Relaxed structures: Cr2N

The crystal structure of Cr2N was changed from P-31m to P42/mnm or I41/amd. The composition was held, and the atoms and the lattice relaxed within each structure's symmetry.

Cr2N (P-31m), relaxed in MS-B86bl (VASP):
{"group": "P-31m", "cell": {"a": 4.755, "c": 4.393}, "sites": [["Cr", "6k", 0, 0.3261, 0.2527], ["N", "1a", 0, 0, 0], ["N", "2d", "1/3", "2/3", 0.5]]}

Cr2N (P42/mnm), unstable to distortion according to a learned potential, relaxed in r2SCAN+rVV10 (our DFT code):
{"group": "P4_2/mnm", "cell": {"a": 4.584, "c": 2.736}, "sites": [["Cr", "4f", 0.2102, 0.7898, 0.5], ["N", "2a", 0, 0, 0]]}

Cr2N (P42/mnm), unstable to distortion according to a learned potential, relaxed in MS-B86bl (VASP):
{"group": "P4_2/mnm", "cell": {"a": 4.607, "c": 2.754}, "sites": [["Cr", "4f", 0.2102, 0.7898, 0.5], ["N", "2a", 0, 0, 0]]}

Cr2N (I41/amd), unstable to distortion according to a learned potential, relaxed in MS-B86bl (VASP):
{"group": "I4_1/amd", "origin": 2, "cell": {"a": 3.917, "c": 7.307}, "sites": [["Cr", "8e", 0, 0.25, 0.1088], ["N", "4b", 0, 0.25, 0.375]]}
